Relaxed structures: TiFe

The outermost plane of Fe on both faces of a (110) film of TiFe was replaced by Cr, Zn or Ru. The film has 12 atoms in its cell. They relaxed, at the in-plane lattice that an earlier step gave it.

A (110) film of TiFe, about 12 Å thick, relaxed in PBEsol (Quantum ESPRESSO):
12
Lattice="2.9124 0 0 0 4.1187 0 0 0 23.2969" pbc="T T F"
Ti 0 2.059 6.464
Fe 1.456 0 6.665
Ti 0 0 8.537
Fe 1.456 2.059 8.558
Fe 1.456 0 10.634
Ti 0 2.059 10.614
Ti 0 0 12.683
Fe 1.456 2.059 12.663
Fe 1.456 0 14.739
Ti 0 2.059 14.76
Fe 1.456 2.059 16.632
Ti 0 0 16.833

A (110) film of TiFe, about 12 Å thick, relaxed in AM05 (SIESTA):
12
Lattice="2.9124 0 0 0 4.1187 0 0 0 23.2969" pbc="T T F"
Ti 0 2.059 6.457
Fe 1.456 0 6.652
Ti 0 0 8.533
Fe 1.456 2.059 8.551
Fe 1.456 0 10.631
Ti 0 2.059 10.613
Ti 0 0 12.684
Fe 1.456 2.059 12.666
Fe 1.456 0 14.746
Ti 0 2.059 14.764
Fe 1.456 2.059 16.645
Ti 0 0 16.84

A (110) film of TiFe, about 12 Å thick, with Cr for the outermost Fe, relaxed in PBEsol (Quantum ESPRESSO):
12
Lattice="2.9124 0 0 0 4.1187 0 0 0 23.3561" pbc="T T F"
Cr 1.456 0 6.502
Ti 0 2.059 6.483
Ti 0 0 8.584
Fe 1.456 2.059 8.577
Ti 0 2.059 10.644
Fe 1.456 0 10.659
Ti 0 0 12.712
Fe 1.456 2.059 12.697
Fe 1.456 0 14.779
Ti 0 2.059 14.772
Ti 0 0 16.873
Cr 1.456 2.059 16.854

A (110) film of TiFe, about 12 Å thick, with Cr for the outermost Fe, relaxed in AM05 (SIESTA):
12
Lattice="2.9124 0 0 0 4.1187 0 0 0 23.3561" pbc="T T F"
Cr 1.456 0 6.496
Ti 0 2.059 6.473
Ti 0 0 8.579
Fe 1.456 2.059 8.569
Ti 0 2.059 10.642
Fe 1.456 0 10.656
Ti 0 0 12.714
Fe 1.456 2.059 12.7
Fe 1.456 0 14.787
Ti 0 2.059 14.777
Ti 0 0 16.883
Cr 1.456 2.059 16.86

A (110) film of TiFe, about 12 Å thick, with Zn for the outermost Fe, relaxed in PBEsol (Quantum ESPRESSO):
12
Lattice="2.9124 0 0 0 4.1187 0 0 0 23.3561" pbc="T T F"
Zn 1.456 0 5.716
Ti 0 2.059 6.665
Ti 0 0 8.55
Fe 1.456 2.059 8.585
Fe 1.456 0 10.634
Ti 0 2.059 10.653
Ti 0 0 12.704
Fe 1.456 2.059 12.722
Fe 1.456 0 14.771
Ti 0 2.059 14.806
Ti 0 0 16.691
Zn 1.456 2.059 17.641

A (110) film of TiFe, about 12 Å thick, with Zn for the outermost Fe, relaxed in AM05 (SIESTA):
12
Lattice="2.9124 0 0 0 4.1187 0 0 0 23.3561" pbc="T T F"
Zn 1.456 0 5.767
Ti 0 2.059 6.665
Ti 0 0 8.542
Fe 1.456 2.059 8.581
Fe 1.456 0 10.632
Ti 0 2.059 10.652
Ti 0 0 12.704
Fe 1.456 2.059 12.724
Fe 1.456 0 14.775
Ti 0 2.059 14.814
Ti 0 0 16.691
Zn 1.456 2.059 17.589

A (110) film of TiFe, about 12 Å thick, with Ru for the outermost Fe, relaxed in PBEsol (Quantum ESPRESSO):
12
Lattice="2.9124 0 0 0 4.1187 0 0 0 23.3561" pbc="T T F"
Ti 0 2.059 6.399
Ru 1.456 0 6.542
Ti 0 0 8.585
Fe 1.456 2.059 8.58
Ti 0 2.059 10.64
Fe 1.456 0 10.658
Ti 0 0 12.716
Fe 1.456 2.059 12.698
Fe 1.456 0 14.776
Ti 0 2.059 14.771
Ru 1.456 2.059 16.814
Ti 0 0 16.957

A (110) film of TiFe, about 12 Å thick, with Ru for the outermost Fe, relaxed in AM05 (SIESTA):
12
Lattice="2.9124 0 0 0 4.1187 0 0 0 23.3561" pbc="T T F"
Ti 0 2.059 6.392
Ru 1.456 0 6.526
Ti 0 0 8.58
Fe 1.456 2.059 8.57
Ti 0 2.059 10.638
Fe 1.456 0 10.654
Ti 0 0 12.718
Fe 1.456 2.059 12.702
Fe 1.456 0 14.786
Ti 0 2.059 14.776
Ru 1.456 2.059 16.83
Ti 0 0 16.964
